Relaxed structures: Pt2SSe3

In Pt2SSe3, one Se atom in 18 (site 1 of 6) was replaced by Cl or Sb. All runs used one cell of 36 atoms, in which the atoms and the lattice relaxed.

Cl substituting for Se (site 1 of 6) in Pt2SSe3 (P3m1), 1 in 18, relaxed in PBE+D3(BJ):
{"group": "P31m", "cell": {"a": 6.444, "c": 19.252}, "sites": [["Cl", "1a", 0, 0, 0.3156], ["Pt", "3c", 0, 0.3337, 0.7485], ["Pt", "3c", 0, 0.3338, 0.507], ["Pt", "3c", 0, 0.3349, 0.9896], ["Pt", "3c", 0, 0.3377, 0.2439], ["S", "3c", 0, 0.6666, 0.6884], ["S", "3c", 0, 0.6678, 0.9294], ["Se", "1a", 0, 0, 0.058], ["Se", "1a", 0, 0, 0.5745], ["Se", "1a", 0, 0, 0.8155], ["Se", "2b", "1/3", "2/3", 0.0564], ["Se", "2b", "1/3", "2/3", 0.3127], ["Se", "2b", "1/3", "2/3", 0.5747], ["Se", "2b", "1/3", "2/3", 0.8153], ["Se", "3c", 0, 0.665, 0.4391], ["Se", "3c", 0, 0.6684, 0.177]]}

Sb substituting for Se (site 1 of 6) in Pt2SSe3 (P3m1), 1 in 18, relaxed in PBE+D3(BJ):
{"group": "P31m", "cell": {"a": 6.472, "c": 19.083}, "sites": [["Pt", "3c", 0, 0.6615, 0.7546], ["Pt", "3c", 0, 0.666, 0.0092], ["Pt", "3c", 0, 0.6666, 0.2518], ["Pt", "3c", 0, 0.6677, 0.4949], ["S", "3c", 0, 0.3307, 0.0695], ["S", "3c", 0, 0.3326, 0.3121], ["Sb", "1a", 0, 0, 0.6783], ["Se", "1a", 0, 0, 0.1848], ["Se", "1a", 0, 0, 0.426], ["Se", "1a", 0, 0, 0.9418], ["Se", "2b", "1/3", "2/3", 0.1851], ["Se", "2b", "1/3", "2/3", 0.4274], ["Se", "2b", "1/3", "2/3", 0.6864], ["Se", "2b", "1/3", "2/3", 0.9422], ["Se", "3c", 0, 0.3199, 0.8235], ["Se", "3c", 0, 0.3319, 0.563]]}
